Relaxed structures: CuZn

In CuZn, a fraction x of the Zn atoms was replaced by Pd. Every composition used one cell of 6 atoms with 3 of these sites, and the atoms and the lattice relaxed.

CuZn (R-3m), relaxed in PBEsol (VASP):
{"group": "R-3m", "cell": {"a": 4.111, "c": 5.066}, "sites": [["Cu", "3a", 0, 0, 0], ["Zn", "3b", 0, 0, 0.5]]}

CuZn (R-3m), relaxed in revPBE (GPAW):
{"group": "R-3m", "cell": {"a": 4.223, "c": 5.206}, "sites": [["Cu", "3a", 0, 0, 0], ["Zn", "3b", 0, 0, 0.5]]}

CuZn (R-3m), relaxed in MS2 (GPAW):
{"group": "R-3m", "cell": {"a": 4.099, "c": 5.049}, "sites": [["Cu", "3a", 0, 0, 0], ["Zn", "3b", 0, 0, 0.5]]}

Cu3Zn2Pd (P-3m1), unstable to distortion according to a learned potential, relaxed in revPBE (GPAW):
{"group": "P-3m1", "cell": {"a": 4.239, "c": 5.267}, "sites": [["Cu", "1a", 0, 0, 0], ["Cu", "2d", "1/3", "2/3", 0.7116], ["Pd", "1b", 0, 0, 0.5], ["Zn", "2d", "1/3", "2/3", 0.2083]]}

Cu3Zn2Pd (P-3m1), unstable to distortion according to a learned potential, relaxed in MS2 (GPAW):
{"group": "P-3m1", "cell": {"a": 4.123, "c": 5.116}, "sites": [["Cu", "1a", 0, 0, 0], ["Cu", "2d", "1/3", "2/3", 0.7059], ["Pd", "1b", 0, 0, 0.5], ["Zn", "2d", "1/3", "2/3", 0.2011]]}

Cu3ZnPd2 (P-3m1), unstable to distortion according to a learned potential, relaxed in PBEsol (VASP):
{"group": "P-3m1", "cell": {"a": 4.163, "c": 5.12}, "sites": [["Cu", "1a", 0, 0, 0], ["Cu", "2d", "1/3", "2/3", 0.6635], ["Pd", "2d", "1/3", "2/3", 0.1688], ["Zn", "1b", 0, 0, 0.5]]}

CuPd (R-3m), relaxed in PBEsol (VASP):
{"group": "R-3m", "cell": {"a": 4.19, "c": 5.13}, "sites": [["Cu", "3a", 0, 0, 0], ["Pd", "3b", 0, 0, 0.5]]}
